Computed properties of Co6Pd3PtNi6 (Fmm2)

This crystal was modelled from Co3Pt2Ni3 (Pmmm; itself made from Ni3Fe by substitution) by replacing 75% of the Pt by Pd in an ordered pattern.

We optimised the atoms and lattice with plane-wave r2SCAN in VASP, keeping the symmetry. For comparison we relaxed it with PBEsol (VASP) and the machine-learned potential PET-OMat-S.

Computing times, on virtual CPUs of a shared Intel Xeon server
Method | k-points | One run
r2SCAN (VASP) | 6×6×6 | 11 min on 16 CPUs
PBEsol (VASP) | 6×6×6 | 3.1 min on 16 CPUs
PET-OMat-S | n/a | under 1 s on 1 CPU
One run is the wall time to compute the 16-atom cell from scratch, at fixed geometry with those k-points, plus any analysis of its bands, orbitals and charges, which differs between methods.

r2SCAN tends to overstate a metal's moments. The density of states is a broadened average over interpolated bands, and can be 20% or more from the value at the Fermi level itself. The spins were started parallel, and another order may lie lower. The k-mesh alone can make changes of about 3% in the density of states, so its trend here is hardly resolved.

data_Co6Pd3PtNi6
_symmetry_space_group_name_H-M 'Fmm2'
_symmetry_Int_Tables_number 42
_cell_length_a 7.183
_cell_length_b 7.441
_cell_length_c 14.301
_cell_angle_alpha 90
_cell_angle_beta 90
_cell_angle_gamma 90
loop_
_atom_site_label
_atom_site_fract_x
_atom_site_fract_y
_atom_site_fract_z
Co1 0.25 0.25 0.3778
Co2 0 0.2498 0
Co3 0.25 0.25 0.1222
Ni1 0.2498 0 0.4995
Ni2 0 0.2496 0.2502
Ni3 0.2501 0 0.2503
Pd1 0 0 0.3748
Pd2 0 0 0.874
Pt1 0 0 0.1255
Pd3 0 0 0.6254

Property | r2SCAN | PBEsol | PET-OMat-S
Formation energy (eV/atom) | −0.012 | 0.027 | 0.016
Spin moment per atom (μB) | 1.11 | 1.03 | n/a
Volume per atom (Å³) | 11.94 | 11.60 | 12.09
Bulk modulus (GPa) | n/a | n/a | 175
Density of states within 0.4 eV of E_F (states/eV per atom) | 0.89 | 1.26 | n/a

It has no band gap in r2SCAN, and the states at the Fermi level are mainly Co d and Ni d.

At 0 K, PET-OMat-S finds no imaginary vibration in a supercell of 64 atoms.